Relaxed structures: TaWMo

Films of TaWMo were cut with (010) or (100) faces. Each has the bulk's composition, and bare surfaces. Indices refer to the conventional cell of the ordered crystal (Fmm2). The in-plane lattice was held at the bulk's, and all atoms relaxed.

The (100) surface of TaWMo (Fmm2), 8.0 Å film, relaxed in PBE (VASP):
15
Lattice="4.5883 0 0 -2.2941 6.7753 0 0 0 19.4223" pbc="T T F"
Ta 0 2.001 6.505
W 2.294 0.139 6.665
Mo 2.294 4.612 6.674
Mo 0 4.53 8.026
Ta 2.294 2.312 8.078
W 2.294 6.714 8.131
Ta 0 2.299 9.711
Mo 2.294 4.552 9.711
W 0 6.736 9.711
Ta 2.294 2.312 11.345
W 2.294 6.714 11.292
Mo 0 4.53 11.396
Mo 2.294 4.612 12.749
W 2.294 0.139 12.757
Ta 0 2.001 12.917
